Relaxed structures: In3GaSe3S

Biaxial strain was applied to In3GaSe3S in the (0001) plane. Positive strain is tensile. Indices refer to the conventional cell of the ordered crystal (P3m1). The atoms and the rest of the lattice relaxed, so that the only stress is the imposed one.

In3GaSe3S (P3m1), -1% biaxial strain in the (0001) plane, relaxed in PBE+D3(BJ) (VASP):
{"group": "P3m1", "cell": {"a": 3.888, "c": 16.411}, "sites": [["Ga", "1a", 0, 0, 0.58], ["In", "1a", 0, 0, 0.4198], ["In", "1b", "1/3", "2/3", 0.0858], ["In", "1b", "1/3", "2/3", 0.9162], ["S", "1b", "1/3", "2/3", 0.3479], ["Se", "1b", "1/3", "2/3", 0.6489], ["Se", "1c", "2/3", "1/3", 0.1689], ["Se", "1c", "2/3", "1/3", 0.8325]]}

In3GaSe3S (P3m1), -0.5% biaxial strain in the (0001) plane, relaxed in PBE+D3(BJ) (VASP):
{"group": "P3m1", "cell": {"a": 3.908, "c": 16.351}, "sites": [["Ga", "1a", 0, 0, 0.5803], ["In", "1a", 0, 0, 0.4194], ["In", "1b", "1/3", "2/3", 0.0862], ["In", "1b", "1/3", "2/3", 0.9158], ["S", "1b", "1/3", "2/3", 0.348], ["Se", "1b", "1/3", "2/3", 0.6489], ["Se", "1c", "2/3", "1/3", 0.1689], ["Se", "1c", "2/3", "1/3", 0.8325]]}

In3GaSe3S (P3m1), +0.5% biaxial strain in the (0001) plane, relaxed in PBE+D3(BJ) (VASP):
{"group": "P3m1", "cell": {"a": 3.947, "c": 16.245}, "sites": [["Ga", "1a", 0, 0, 0.5807], ["In", "1a", 0, 0, 0.4187], ["In", "1b", "1/3", "2/3", 0.0868], ["In", "1b", "1/3", "2/3", 0.9152], ["S", "1b", "1/3", "2/3", 0.3483], ["Se", "1b", "1/3", "2/3", 0.6487], ["Se", "1c", "2/3", "1/3", 0.1687], ["Se", "1c", "2/3", "1/3", 0.8328]]}

In3GaSe3S (P3m1), +1% biaxial strain in the (0001) plane, relaxed in PBE+D3(BJ) (VASP):
{"group": "P3m1", "cell": {"a": 3.967, "c": 16.183}, "sites": [["Ga", "1a", 0, 0, 0.5809], ["In", "1a", 0, 0, 0.4182], ["In", "1b", "1/3", "2/3", 0.0873], ["In", "1b", "1/3", "2/3", 0.915], ["S", "1b", "1/3", "2/3", 0.3483], ["Se", "1b", "1/3", "2/3", 0.6486], ["Se", "1c", "2/3", "1/3", 0.1688], ["Se", "1c", "2/3", "1/3", 0.8328]]}

In3GaSe3S (P3m1), +1% biaxial strain in the (0001) plane, other dimensions held, relaxed in PBE+D3(BJ) (VASP):
{"group": "P3m1", "cell": {"a": 3.967, "c": 16.302}, "sites": [["Ga", "1a", 0, 0, 0.5806], ["In", "1a", 0, 0, 0.4189], ["In", "1b", "1/3", "2/3", 0.0866], ["In", "1b", "1/3", "2/3", 0.9153], ["S", "1b", "1/3", "2/3", 0.3493], ["Se", "1b", "1/3", "2/3", 0.648], ["Se", "1c", "2/3", "1/3", 0.1677], ["Se", "1c", "2/3", "1/3", 0.8336]]}
